Relaxed structures: AlCu

The amount of Ag in AlCu was varied, by putting it in place of one Cu atom (site 1 of 3) in cells of 30, 20 and 10 atoms. In each cell the atoms and the lattice relaxed.

AlCu (P-1), relaxed in PBEsol (VASP):
{"group": "P-1", "cell": {"a": 4.058, "b": 6.313, "c": 6.328, "alpha": 65.42, "beta": 71.34, "gamma": 71.39}, "sites": [["Al", "1h", 0.5, 0.5, 0.5], ["Al", "2i", 0.1553, 0.5407, 0.1491], ["Al", "2i", 0.3775, 0.0064, 0.2384], ["Cu", "1a", 0, 0, 0], ["Cu", "2i", 0.1094, 0.2279, 0.5537], ["Cu", "2i", 0.258, 0.761, 0.7226]]}

Ag substituting for Cu (site 1 of 3) in AlCu (P-1), 6.67% Ag, relaxed in PBEsol (VASP):
{"group": "C2/m", "cell": {"a": 12.038, "b": 12.234, "c": 6.872, "beta": 124.65}, "sites": [["Ag", "2a", 0, 0, 0], ["Al", "2d", 0, 0.5, 0.5], ["Al", "4h", 0, 0.1662, 0.5], ["Al", "4i", 0.1199, 0.5, 0.2367], ["Al", "4i", 0.1632, 0, 0.8557], ["Al", "8j", 0.1288, 0.1697, 0.2516], ["Al", "8j", 0.1542, 0.3321, 0.8498], ["Cu", "4g", 0, 0.332, 0], ["Cu", "4i", 0.1115, 0, 0.4556], ["Cu", "4i", 0.2373, 0.5, 0.716], ["Cu", "8j", 0.1072, 0.3337, 0.4449], ["Cu", "8j", 0.2421, 0.1659, 0.7247]]}

Ag substituting for Cu (site 1 of 3) in AlCu (P-1), 10% Ag, relaxed in PBEsol (VASP):
{"group": "P-1", "cell": {"a": 6.373, "b": 6.392, "c": 8.163, "alpha": 71.43, "beta": 71.52, "gamma": 65.36}, "sites": [["Ag", "1a", 0, 0, 0], ["Al", "2i", 0.0036, 0.2513, 0.1911], ["Al", "2i", 0.007, 0.2504, 0.681], ["Al", "2i", 0.4572, 0.8503, 0.4244], ["Al", "2i", 0.4706, 0.8532, 0.9176], ["Al", "2i", 0.4978, 0.5006, 0.25], ["Cu", "1b", 0, 0, 0.5], ["Cu", "2i", 0.2327, 0.5535, 0.5531], ["Cu", "2i", 0.234, 0.5468, 0.055], ["Cu", "2i", 0.2421, 0.2749, 0.3715], ["Cu", "2i", 0.2438, 0.2813, 0.8678]]}

Ag substituting for Cu (site 1 of 3) in AlCu (P-1), 20% Ag, relaxed in PBEsol (VASP):
10
Lattice="4.0637 0.0007 0.0035 2.015 6.1622 -0.0016 2.0305 2.1477 5.7384" pbc="T T T"
Ag 0 0 0
Al 2.025 3.602 0.848
Al 2.031 0.617 1.571
Cu 4.059 2.133 1.585
Cu 6.082 5.629 2.594
Al 4.055 4.155 2.87
Cu 2.027 2.681 3.146
Cu 4.05 6.177 4.155
Al 6.078 7.693 4.169
Al 6.085 4.709 4.893

Ag substituting for Cu (site 1 of 3) in AlCu (P-1), 20% Ag, relaxed in r2SCAN (VASP):
10
Lattice="4.0514 0.0026 0.003 2.0119 6.2139 -0.0215 2.0247 2.1481 5.7468" pbc="T T T"
Ag 0 0 0
Al 2.02 3.617 0.842
Al 2.025 0.637 1.633
Cu 4.048 2.163 1.562
Cu 6.066 5.638 2.573
Al 4.044 4.182 2.864
Cu 2.022 2.726 3.155
Al 6.063 7.728 4.095
Cu 4.04 6.202 4.166
Al 6.068 4.748 4.886
